Relaxed structures: HfTiVN3

The Ti and V atoms of HfTiVN3 were arranged in different patterns on the sites that they share. All patterns used one cell of 12 atoms with 4 of these sites, and the atoms and the lattice relaxed.

HfTiVN3 (P-3m1), P-3m1 order with 33% unlike pairs, relaxed in r2SCAN (VASP):
{"group": "P-3m1", "cell": {"a": 3.066, "c": 14.671}, "sites": [["Hf", "1a", 0, 0, 0], ["Hf", "1b", 0, 0, 0.5], ["N", "2c", 0, 0, 0.2467], ["N", "2d", "1/3", "2/3", 0.0871], ["N", "2d", "1/3", "2/3", 0.59], ["Ti", "2d", "1/3", "2/3", 0.3239], ["V", "2d", "1/3", "2/3", 0.8305]]}

HfTiVN3 (P-3m1), P-3m1 order with 33% unlike pairs, relaxed in PBEsol (VASP):
{"group": "P-3m1", "cell": {"a": 3.037, "c": 14.608}, "sites": [["Hf", "1a", 0, 0, 0], ["Hf", "1b", 0, 0, 0.5], ["N", "2c", 0, 0, 0.2459], ["N", "2d", "1/3", "2/3", 0.0889], ["N", "2d", "1/3", "2/3", 0.5912], ["Ti", "2d", "1/3", "2/3", 0.3246], ["V", "2d", "1/3", "2/3", 0.831]]}

HfTiVN3 (P-3m1), P-3m1 order with 0% unlike pairs, relaxed in r2SCAN (VASP):
{"group": "P-3m1", "cell": {"a": 3.065, "c": 14.675}, "sites": [["Hf", "2c", 0, 0, 0.2562], ["N", "1a", 0, 0, 0], ["N", "1b", 0, 0, 0.5], ["N", "2d", "1/3", "2/3", 0.3436], ["N", "2d", "1/3", "2/3", 0.8333], ["Ti", "2d", "1/3", "2/3", 0.0787], ["V", "2d", "1/3", "2/3", 0.5777]]}

HfTiVN3 (P-3m1), P-3m1 order with 0% unlike pairs, relaxed in PBEsol (VASP):
{"group": "P-3m1", "cell": {"a": 3.04, "c": 14.596}, "sites": [["Hf", "2c", 0, 0, 0.2558], ["N", "1a", 0, 0, 0], ["N", "1b", 0, 0, 0.5], ["N", "2d", "1/3", "2/3", 0.3454], ["N", "2d", "1/3", "2/3", 0.8346], ["Ti", "2d", "1/3", "2/3", 0.0794], ["V", "2d", "1/3", "2/3", 0.5774]]}
